Computed properties of AgAuHgSiSeTe3 (P1)

This crystal was built from Ag2HgSiSeTe3 (Cm) by replacing 50% of the Ag by Na in an ordered pattern, then replacing Na by Au.

Method
Our DFT code relaxed the cell in PBEsol, with our DFT code's soft PAW datasets, plane waves to 420 eV, Gaussian smearing of 0.02 eV. A copy was also relaxed with the hybrid HSE06 (our DFT code) and the machine-learned potential PET-OMAD-S.

Computing times, on virtual CPUs of a shared AMD EPYC server
Method | k-points | One run
PBEsol (our DFT code) | 5×5×4 | 1.7 min on 1 CPU
r2SCAN (GPAW) | 5×5×4 | not given
HSEsol (VASP) | 3×3×3 | not given
HSE06 (our DFT code) | 3×3×2 | 1.7 min on 1 CPU
PET-OMAD-S | n/a | under 1 s on 1 CPU
One run is the wall time to compute the 8-atom cell from scratch, at fixed geometry with those k-points, plus any analysis of its bands, orbitals and charges, which differs between methods. Semilocal runs correct the energies, forces and stresses of HSE06 (our DFT code) for a coarse k-mesh, and a single run's time leaves them out.

An atom moved by 0.9 Å as the cell relaxed, so its bonds may not be those that it was built with. Spin-orbit coupling is left out of the properties listed below, though the crystal holds Hg and Te. The HSE06 k-mesh is coarse, which can put its gap about 0.1 eV off.

Structure
The crystal is triclinic (P1). Its primitive cell in extended XYZ format, in Å:
8
Lattice="4.4183 -4.3701 0.0322 4.4104 4.365 -0.0041 -4.3501 -0.0152 5.9376" pbc="T T T"
Si 6.408 -0.015 3.182
Se 4.465 0.013 4.39
Au 0.345 -2.313 5.902
Ag 4.599 2.404 0.04
Te -0.375 0.007 4.707
Te 2.306 2.342 1.603
Te 2.369 -2.439 1.568
Hg 1.807 -0.084 2.949

Properties
Property | PBEsol | HSE06 | PET-OMAD-S
Band gap (eV) | 0.03 | 0.74 | n/a
Formation energy (eV/atom) | −0.071 | −0.193 | −0.056
Volume per atom (Å³) | 28.69 | 29.91 | 28.48
Bulk modulus (GPa) | 36 | n/a | 29

PBEsol+D3 in the program GPAW has no result, as its relaxation didn't settle in 14 steps. r2SCAN-L in the program VASP has no result, as it relaxes the crystal to another structure.

Stability
At 0 K, PBEsol finds no imaginary vibration at the zone centre, though r2SCAN in the program GPAW finds a vibration that is very soft or unstable.